Relaxed structures: WPd3

The amount of Li in WPd3 was varied, by putting it in place of one Pd atom (site 2 of 2) in cells of 36, 20 and 8 atoms. In each cell the atoms and the lattice relaxed.

WPd3 (I4/mmm), relaxed in r2SCAN (VASP):
{"group": "I4/mmm", "cell": {"a": 3.854, "c": 7.989}, "sites": [["Pd", "2b", 0, 0, 0.5], ["Pd", "4d", 0, 0.5, 0.25], ["W", "2a", 0, 0, 0]]}

WPd3 (I4/mmm), relaxed in PBEsol (Quantum ESPRESSO):
{"group": "I4/mmm", "cell": {"a": 3.835, "c": 7.918}, "sites": [["Pd", "2b", 0, 0, 0.5], ["Pd", "4d", 0, 0.5, 0.25], ["W", "2a", 0, 0, 0]]}

WPd3 (I4/mmm), relaxed in LDA (GPAW):
{"group": "I4/mmm", "cell": {"a": 3.803, "c": 7.851}, "sites": [["Pd", "2b", 0, 0, 0.5], ["Pd", "4d", 0, 0.5, 0.25], ["W", "2a", 0, 0, 0]]}

WPd3 (I4/mmm), relaxed in revTPSS (VASP):
{"group": "I4/mmm", "cell": {"a": 3.829, "c": 7.908}, "sites": [["Pd", "2b", 0, 0, 0.5], ["Pd", "4d", 0, 0.5, 0.25], ["W", "2a", 0, 0, 0]]}

Li substituting for Pd (site 2 of 2) in WPd3 (I4/mmm), 3.7% Li, relaxed in r2SCAN (VASP):
{"group": "I-4m2", "cell": {"a": 11.517, "c": 8.023}, "sites": [["Li", "2c", 0, 0.5, 0.25], ["Pd", "2b", 0, 0, 0.5], ["Pd", "2d", 0, 0.5, 0.75], ["Pd", "8g", 0.1666, 0.1666, 0], ["Pd", "8h", 0.1632, 0.3368, 0.25], ["Pd", "8h", 0.1674, 0.3326, 0.75], ["Pd", "8i", 0, 0.1674, 0.2514], ["Pd", "8i", 0, 0.1677, 0.749], ["Pd", "8i", 0, 0.34, 0.4968], ["W", "2a", 0, 0, 0], ["W", "8g", 0.1666, 0.1666, 0.5], ["W", "8i", 0, 0.3292, 0.9965]]}

Li substituting for Pd (site 2 of 2) in WPd3 (I4/mmm), 3.7% Li, relaxed in PBEsol (Quantum ESPRESSO):
{"group": "I-4m2", "cell": {"a": 11.46, "c": 7.951}, "sites": [["Li", "2a", 0, 0, 0], ["Pd", "2b", 0, 0, 0.5], ["Pd", "2c", 0, 0.5, 0.25], ["Pd", "8g", 0.1633, 0.1633, 0], ["Pd", "8g", 0.1674, 0.1674, 0.5], ["Pd", "8h", 0.1667, 0.3333, 0.75], ["Pd", "8i", 0, 0.1604, 0.247], ["Pd", "8i", 0, 0.3323, 0.4992], ["Pd", "8i", 0, 0.3326, 0.0013], ["W", "2d", 0, 0.5, 0.75], ["W", "8h", 0.1667, 0.3333, 0.25], ["W", "8i", 0, 0.1706, 0.7466]]}

Li substituting for Pd (site 2 of 2) in WPd3 (I4/mmm), 6.67% Li, relaxed in r2SCAN (VASP):
{"group": "I-4", "cell": {"a": 8.565, "c": 8.042}, "sites": [["Li", "2c", 0, 0.5, 0.25], ["Pd", "2b", 0, 0, 0.5], ["Pd", "2d", 0, 0.5, 0.75], ["Pd", "8g", 0.0937, 0.6897, 0.0044], ["Pd", "8g", 0.1004, 0.1982, 0.7512], ["Pd", "8g", 0.1006, 0.2044, 0.2483], ["W", "2a", 0, 0, 0], ["W", "8g", 0.1064, 0.7071, 0.5045]]}

Li substituting for Pd (site 2 of 2) in WPd3 (I4/mmm), 6.67% Li, relaxed in PBEsol (Quantum ESPRESSO):
{"group": "I-4", "cell": {"a": 8.522, "c": 7.97}, "sites": [["Li", "2c", 0, 0.5, 0.25], ["Pd", "2b", 0, 0, 0.5], ["Pd", "2d", 0, 0.5, 0.75], ["Pd", "8g", 0.0942, 0.6906, 0.004], ["Pd", "8g", 0.1004, 0.1982, 0.751], ["Pd", "8g", 0.1005, 0.2044, 0.2486], ["W", "2a", 0, 0, 0], ["W", "8g", 0.1059, 0.7066, 0.5044]]}

Li substituting for Pd (site 2 of 2) in WPd3 (I4/mmm), 16.7% Li, relaxed in r2SCAN (VASP):
8
Lattice="-1.8934 1.8934 4.0676 1.8934 -1.8934 4.0676 3.7995 3.7995 0" pbc="T T T"
Pd 1.791 1.791 0
W 3.707 3.707 0
Pd 1.897 0.003 2.034
Li 0.003 1.897 2.034
Pd 3.796 1.903 2.034
Pd 1.903 3.796 2.034
Pd 0.108 0.108 4.068
W 1.992 1.992 4.068

Li substituting for Pd (site 2 of 2) in WPd3 (I4/mmm), 16.7% Li, relaxed in PBEsol (Quantum ESPRESSO):
8
Lattice="-1.8845 1.8845 4.0246 1.8845 -1.8845 4.0246 3.7842 3.7842 0" pbc="T T T"
Pd 1.794 1.794 0
W 3.701 3.701 0
Pd 1.888 0.004 2.012
Li 0.004 1.888 2.012
Pd 3.78 1.896 2.012
Pd 1.896 3.78 2.012
Pd 0.098 0.098 4.025
W 1.976 1.976 4.025

Li substituting for Pd (site 2 of 2) in WPd3 (I4/mmm), 16.7% Li, relaxed in LDA (GPAW):
8
Lattice="-1.8687 1.8687 3.9878 1.8687 -1.8687 3.9878 3.7539 3.7539 0" pbc="T T T"
Pd 1.781 1.781 0
W 3.672 3.672 0
Pd 1.873 0.004 1.994
Li 0.004 1.873 1.994
Pd 3.75 1.881 1.994
Pd 1.881 3.75 1.994
Pd 0.096 0.096 3.988
W 1.959 1.959 3.988

Li substituting for Pd (site 2 of 2) in WPd3 (I4/mmm), 16.7% Li, relaxed in revTPSS (VASP):
8
Lattice="-1.8818 1.8818 4.0194 1.8818 -1.8818 4.0194 3.7787 3.7787 0" pbc="T T T"
Pd 1.798 1.798 0
W 3.698 3.698 0
Pd 1.886 0.004 2.01
Li 0.004 1.886 2.01
Pd 3.775 1.893 2.01
Pd 1.893 3.775 2.01
Pd 0.091 0.091 4.019
W 1.97 1.97 4.019
